Relaxed structures: LaCoC2

In LaCoC2, a fraction x of the C atoms was replaced by B. Every composition used one cell of 8 atoms with 4 of these sites, and the atoms and the lattice relaxed.

LaCoC2 (Cc), relaxed in r2SCAN:
{"group": "Cc", "cell": {"a": 5.464, "b": 5.465, "c": 7.403, "beta": 102.3}, "sites": [["C", "4a", 0.0169, 0.4235, 0.5765], ["C", "4a", 0.1685, 0.3226, 0.7286], ["Co", "4a", 0.4421, 0.0728, 0.8068], ["La", "4a", 0.0004, 0.0749, 0.0003]]}

LaCoC2 (Cc), relaxed in PBEsol:
{"group": "Cc", "cell": {"a": 5.406, "b": 5.404, "c": 7.346, "beta": 102.0}, "sites": [["C", "4a", 0.0166, 0.4242, 0.5756], ["C", "4a", 0.1701, 0.3204, 0.7288], ["Co", "4a", 0.4417, 0.0715, 0.807], ["La", "4a", 0.4995, 0.4265, 0.5008]]}

La2Co2BC3 (P1), relaxed in PBEsol:
8
Lattice="2.6994 -2.7035 0.0017 2.7601 2.7643 0.0259 -1.5542 0.0148 7.2074" pbc="T T T"
La 2.688 -2.296 0.015
C 2.67 0.397 0.524
B 3.338 1.051 1.681
Co 1.952 -0.332 2.236
La 1.984 2.375 3.708
C 1.946 -0.355 4.132
C 2.509 -0.933 5.255
Co 1.136 0.399 5.806

LaCoBC (Cc), relaxed in PBEsol:
{"group": "Cc", "cell": {"a": 5.519, "b": 5.534, "c": 7.391, "beta": 101.6}, "sites": [["B", "4a", 0.1735, 0.3167, 0.7286], ["C", "4a", 0.0103, 0.4367, 0.5668], ["Co", "4a", 0.4406, 0.063, 0.8062], ["La", "4a", 0.0034, 0.0729, 0.0106]]}

La2Co2B3C (P1), relaxed in PBEsol:
8
Lattice="2.8146 -2.8201 0.014 2.7864 2.792 0.0402 -1.5577 0.0433 7.222" pbc="T T T"
La 2.766 -2.449 0.052
B 2.718 0.298 0.506
B 3.457 1.076 1.792
Co 1.979 -0.364 2.217
La 2.015 2.418 3.728
C 2.008 -0.343 4.13
B 2.648 -1.022 5.298
Co 1.224 0.406 5.796

LaCoB2 (Cc), relaxed in PBEsol:
{"group": "Cc", "cell": {"a": 5.683, "b": 5.684, "c": 7.392, "beta": 101.55}, "sites": [["B", "4a", 0.0112, 0.4409, 0.5641], ["B", "4a", 0.1834, 0.3081, 0.7434], ["Co", "4a", 0.4358, 0.0697, 0.7957], ["La", "4a", 0.4975, 0.4349, 0.509]]}
